Relaxed structures: NbPt2

In NbPt2, a fraction x of the Pt atoms was replaced by Ni. Every composition used one cell of 6 atoms with 4 of these sites, and the atoms and the lattice relaxed.

NbPt2 (started in Immm), relaxed in N12 (VASP):
{"group": "C2/m", "cell": {"a": 4.846, "b": 8.47, "c": 2.801, "beta": 125.29}, "sites": [["Nb", "2a", 0, 0, 0], ["Pt", "4g", 0, 0.3356, 0]]}

Nb2NiPt3 (C2), relaxed in r2SCAN (our DFT code):
{"group": "C2", "cell": {"a": 4.802, "b": 8.38, "c": 4.792, "beta": 109.24}, "sites": [["Nb", "2a", 0, 0.9985, 0], ["Nb", "2b", 0, 0.4982, 0.5], ["Ni", "2b", 0, 0.8324, 0.5], ["Pt", "2a", 0, 0.3369, 0], ["Pt", "2a", 0, 0.6707, 0], ["Pt", "2b", 0, 0.1633, 0.5]]}

NbNiPt (C2/c), relaxed in N12 (VASP):
{"group": "C2/c", "cell": {"a": 4.696, "b": 8.138, "c": 4.751, "beta": 109.53}, "sites": [["Nb", "4e", 0, 0.2468, 0.75], ["Ni", "4e", 0, 0.0797, 0.25], ["Pt", "4e", 0, 0.4154, 0.25]]}

NbNiPt (C2/c), relaxed in HSE06 (our DFT code):
{"group": "C2/c", "cell": {"a": 4.696, "b": 8.161, "c": 4.749, "beta": 109.76}, "sites": [["Nb", "4e", 0, 0.2464, 0.75], ["Ni", "4e", 0, 0.0811, 0.25], ["Pt", "4e", 0, 0.4157, 0.25]]}

Nb2Ni3Pt (C2), relaxed in r2SCAN (our DFT code):
{"group": "C2", "cell": {"a": 4.617, "b": 8.083, "c": 4.606, "beta": 107.61}, "sites": [["Nb", "2a", 0, 0.9929, 0], ["Nb", "2b", 0, 0.5015, 0.5], ["Ni", "2a", 0, 0.3321, 0], ["Ni", "2a", 0, 0.6704, 0], ["Ni", "2b", 0, 0.8306, 0.5], ["Pt", "2b", 0, 0.1725, 0.5]]}

NbNi2 (C2/m), relaxed in PBEsol (our DFT code):
{"group": "C2/m", "cell": {"a": 4.472, "b": 7.843, "c": 2.721, "beta": 127.44}, "sites": [["Nb", "2a", 0, 0, 0], ["Ni", "4g", 0, 0.3282, 0]]}

NbNi2 (C2/m), relaxed in N12 (VASP):
{"group": "C2/m", "cell": {"a": 4.479, "b": 7.82, "c": 2.765, "beta": 128.11}, "sites": [["Nb", "2a", 0, 0, 0], ["Ni", "4g", 0, 0.3291, 0]]}
